Relaxed structures: K4AuI2Cl

The I and Au atoms of K4AuI2Cl were arranged in different patterns on the sites that they share. All patterns used one cell of 16 atoms with 6 of these sites, and the atoms and the lattice relaxed.

K4AuI2Cl (P-1), relaxed in HSE06 (VASP):
{"group": "P-1", "cell": {"a": 9.737, "b": 9.739, "c": 9.757, "alpha": 60.23, "beta": 60.18, "gamma": 60.13}, "sites": [["Au", "1d", 0.5, 0, 0], ["Au", "1e", 0.5, 0.5, 0], ["Cl", "1b", 0, 0, 0.5], ["Cl", "1f", 0.5, 0, 0.5], ["I", "1a", 0, 0, 0], ["I", "1c", 0, 0.5, 0], ["I", "1g", 0, 0.5, 0.5], ["I", "1h", 0.5, 0.5, 0.5], ["K", "2i", 0.2446, 0.7615, 0.2553], ["K", "2i", 0.2525, 0.7662, 0.7338], ["K", "2i", 0.2553, 0.2318, 0.2625], ["K", "2i", 0.2637, 0.2362, 0.7425]]}

K4AuI2Cl (Cmmm), relaxed in HSE06 (VASP):
{"group": "Cmmm", "cell": {"a": 9.816, "b": 13.827, "c": 4.876}, "sites": [["Au", "2c", 0, 0.5, 0.5], ["Cl", "2d", 0, 0, 0.5], ["I", "4e", 0.25, 0.25, 0], ["K", "4g", 0.237, 0, 0], ["K", "4j", 0, 0.2412, 0.5]]}

K4AuI2Cl (Cmmm), relaxed in PBEsol (VASP):
{"group": "Cmmm", "cell": {"a": 9.625, "b": 13.537, "c": 4.766}, "sites": [["Au", "2c", 0, 0.5, 0.5], ["Cl", "2d", 0, 0, 0.5], ["I", "4e", 0.25, 0.25, 0], ["K", "4g", 0.2385, 0, 0], ["K", "4j", 0, 0.242, 0.5]]}

K4AuI2Cl (Cmmm), relaxed in r2SCAN (VASP):
{"group": "Cmmm", "cell": {"a": 9.709, "b": 13.665, "c": 4.817}, "sites": [["Au", "2c", 0, 0.5, 0.5], ["Cl", "2d", 0, 0, 0.5], ["I", "4e", 0.25, 0.25, 0], ["K", "4g", 0.2386, 0, 0], ["K", "4j", 0, 0.2423, 0.5]]}

K4AuI2Cl (Imma), relaxed in PBEsol (VASP):
{"group": "Imma", "cell": {"a": 9.482, "b": 9.547, "c": 13.459}, "sites": [["Au", "4b", 0, 0, 0.5], ["Cl", "4d", 0.25, 0.25, 0.75], ["I", "4a", 0, 0, 0], ["I", "4c", 0.25, 0.25, 0.25], ["K", "8h", 0, 0.0195, 0.7459], ["K", "8i", 0.2415, 0.25, 0.5105]]}

K4AuI2Cl (Imma), relaxed in r2SCAN (VASP):
{"group": "Imma", "cell": {"a": 9.589, "b": 9.624, "c": 13.587}, "sites": [["Au", "4b", 0, 0, 0.5], ["Cl", "4c", 0.25, 0.25, 0.25], ["I", "4a", 0, 0, 0], ["I", "4d", 0.25, 0.25, 0.75], ["K", "8h", 0, 0.0197, 0.2543], ["K", "8i", 0.2411, 0.25, 0.4894]]}

K4AuI2Cl (P2/m), relaxed in HSE06 (VASP):
{"group": "P2/m", "cell": {"a": 8.418, "b": 4.857, "c": 8.45, "beta": 109.38}, "sites": [["Au", "1a", 0, 0, 0], ["Cl", "1f", 0, 0.5, 0.5], ["I", "1e", 0.5, 0.5, 0], ["I", "1g", 0.5, 0, 0.5], ["K", "2m", 0.2285, 0, 0.7345], ["K", "2n", 0.2335, 0.5, 0.2541]]}

K4AuI2Cl (P2/m), relaxed in PBEsol (VASP):
{"group": "P2/m", "cell": {"a": 8.222, "b": 4.745, "c": 8.274, "beta": 109.34}, "sites": [["Au", "1a", 0, 0, 0], ["Cl", "1f", 0, 0.5, 0.5], ["I", "1e", 0.5, 0.5, 0], ["I", "1g", 0.5, 0, 0.5], ["K", "2m", 0.2262, 0, 0.7346], ["K", "2n", 0.2307, 0.5, 0.2519]]}
